Trigonal W2Ta2Se7Te from first principles

This crystal was derived from W2Mo2Se7Te (P3m1; itself made from WSe2 by substitution) by replacing Mo by Re, then replacing Re by Ta.

How was it computed?
VASP relaxed the cell in PBE+D3(BJ), with PBE PAW potentials (Se, Te, Ta_pv, W_sv), a 500 eV cutoff, Gaussian smearing of 0.1 eV.

Computing times, on virtual CPUs of a shared server
Method | k-points | One run
PBE+D3(BJ) (VASP) | 11×11×1 | 86 s on 4 CPUs
One run is the wall time to compute the 12-atom cell from scratch, at fixed geometry with those k-points, plus any analysis of its bands, orbitals and charges, which differs between methods.

The density of states is a broadened average over interpolated bands, and can be 20% or more from the value at the Fermi level itself.

Where are the atoms?
data_W2Ta2Se7Te
_symmetry_space_group_name_H-M 'P3m1'
_symmetry_Int_Tables_number 156
_cell_length_a 3.379
_cell_length_b 3.379
_cell_length_c 25.602
_cell_angle_alpha 90
_cell_angle_beta 90
_cell_angle_gamma 120
loop_
_atom_site_label
_atom_site_fract_x
_atom_site_fract_y
_atom_site_fract_z
Se1 0.3333 0.6667 0.4382
Se2 0.6667 0.3333 0.1931
Se3 0.3333 0.6667 0.3094
Se4 0.6667 0.3333 0.0605
Se5 0.3333 0.6667 0.9449
Se6 0.6667 0.3333 0.6879
Se7 0.6667 0.3333 0.5553
Ta1 0.3333 0.6667 0.1267
Ta2 0.3333 0.6667 0.6216
Te1 0.3333 0.6667 0.8073
W1 0.6667 0.3333 0.3737
W2 0.6667 0.3333 0.8813

What does the calculation predict?
Property | PBE+D3(BJ)
Formation energy (eV/atom) | −0.606
Volume per atom (Å³) | 21.10
Density of states within 0.4 eV of E_F (states/eV per atom) | 0.39

It has no band gap in PBE+D3(BJ), and the states at the Fermi level are mainly Ta d and Se p.